Relaxed structures: Si3C2

In Si3C2, a fraction x of the Si atoms was replaced by Ge. Every composition used one cell of 10 atoms with 6 of these sites, and the atoms and the lattice relaxed.

Si5GeC4 (Cm), unstable to distortion according to a learned potential, relaxed in PBE (GPAW):
{"group": "Cm", "cell": {"a": 17.538, "b": 3.162, "c": 4.767, "beta": 105.06}, "sites": [["C", "2a", 0.0166, 0.5, 0.2235], ["C", "2a", 0.0867, 0.5, 0.0833], ["C", "2a", 0.0991, 0, 0.9023], ["C", "2a", 0.2997, 0, 0.0328], ["Ge", "2a", 0.021, 0, 0.4916], ["Si", "2a", 0.1802, 0.5, 0.4021], ["Si", "2a", 0.1945, 0, 0.7685], ["Si", "2a", 0.2935, 0.5, 0.2446], ["Si", "2a", 0.4024, 0.5, 0.6278], ["Si", "2a", 0.4063, 0, 0.9735]]}

SiGe2C2 (Cm), unstable to distortion according to a learned potential, relaxed in PBE (GPAW):
{"group": "Cm", "cell": {"a": 17.894, "b": 3.379, "c": 4.822, "beta": 105.17}, "sites": [["C", "2a", 0.1998, 0.5, 0.9648], ["C", "2a", 0.4038, 0.5, 0.0971], ["C", "2a", 0.4146, 0, 0.9119], ["C", "2a", 0.48, 0, 0.7611], ["Ge", "2a", 0.0926, 0.5, 0.0426], ["Ge", "2a", 0.2066, 0, 0.7439], ["Ge", "2a", 0.3071, 0.5, 0.2497], ["Ge", "2a", 0.4784, 0.5, 0.5079], ["Si", "2a", 0.0943, 0, 0.3688], ["Si", "2a", 0.3228, 0, 0.6022]]}

Ge3C2 (Cm), relaxed in PBE (GPAW):
{"group": "Cm", "cell": {"a": 19.459, "b": 3.081, "c": 4.866, "beta": 103.86}, "sites": [["C", "2a", 0.2085, 0.5, 0.9954], ["C", "2a", 0.4086, 0.5, 0.1022], ["C", "2a", 0.4161, 0, 0.9265], ["C", "2a", 0.4719, 0, 0.7609], ["Ge", "2a", 0.0912, 0, 0.3999], ["Ge", "2a", 0.0916, 0.5, 0.9809], ["Ge", "2a", 0.2056, 0, 0.7452], ["Ge", "2a", 0.3113, 0.5, 0.2116], ["Ge", "2a", 0.3206, 0, 0.6201], ["Ge", "2a", 0.4746, 0.5, 0.5073]]}
